Crystal record: PuIn2 (Fd-3m)

This crystal was modelled from PuAl2 (Fd-3m) by replacing Al by In.

We optimised the atoms and lattice with plane-wave PBEsol in our DFT code, keeping the symmetry. For comparison we relaxed it with the hybrid HSE06 (our DFT code).

Computing times, on virtual CPUs of a shared AMD EPYC server
Method | k-points | One run
PBEsol (our DFT code) | 8×8×8 | 62 s on 1 CPU
rMS-RPBEl (VASP) | 8×8×8 | not given
r2SCAN (our DFT code) | 8×8×8 | 84 s on 1 CPU
HISS (our DFT code) | 7×7×7 | 1.9 min on 16 CPUs
HSE06 (our DFT code) | 7×7×7 | 85 s on 16 CPUs
One run is the wall time to compute the 6-atom cell from scratch, at fixed geometry with those k-points, plus any analysis of its bands, orbitals and charges, which differs between methods.

In compounds of U, Np and Pu the orbital moment opposes the spin and is usually the larger, so a spin moment doesn't compare with a measured moment. Several 5f metals to which DFT gives moments, such as δ-Pu and UAl2, really have no magnetic order. Spin-orbit coupling is strong in a 5f shell, and a method leaves it out unless its name or settings say otherwise. Energies that count from Pu use its fcc form with parallel spins, and not the stable α phase. PBEsol: Without a Hubbard U, the 5f levels lie too near the Fermi level, and PBEsol's volumes for magnetic 5f compounds are typically 4 to 5% below the measured ones. HSE06: A partly filled 5f shell can settle in one of several states, which need not be the lowest, nor the same in every cell. HSE06 tends to make a metal's bands too wide and its moments too large, so a GGA is often nearer to measurement. Bulk PuIn2 was computed with parallel spins. At its relaxed geometry under PBEsol, the lower of two antiparallel starts ends within 15 meV per magnetic atom, so the true order is left open.

Property | PBEsol | HSE06
Formation energy (eV/atom) | −0.265 | n/a
Spin moment per atom (μB) | 1.96 | 1.99
Volume per atom (Å³) | 24.52 | 25.61
Bulk modulus (GPa) | 64 | n/a

It has no band gap in PBEsol, and the states at the Fermi level are mainly Pu f. It has none in HISS or HSE06 either. In VASP, PBEsol gives a formation energy of −0.217 eV/atom. r2SCAN in our DFT code disagrees on the formation energy, giving −0.413 eV/atom.

At 0 K, PBEsol finds no imaginary vibration at the zone centre.

Cubic, Fd-3m (No. 227, origin choice 1), with a = 8.380 Å
In 16d (0.125, 0.125, 0.625)
Pu 8a (0, 0, 0)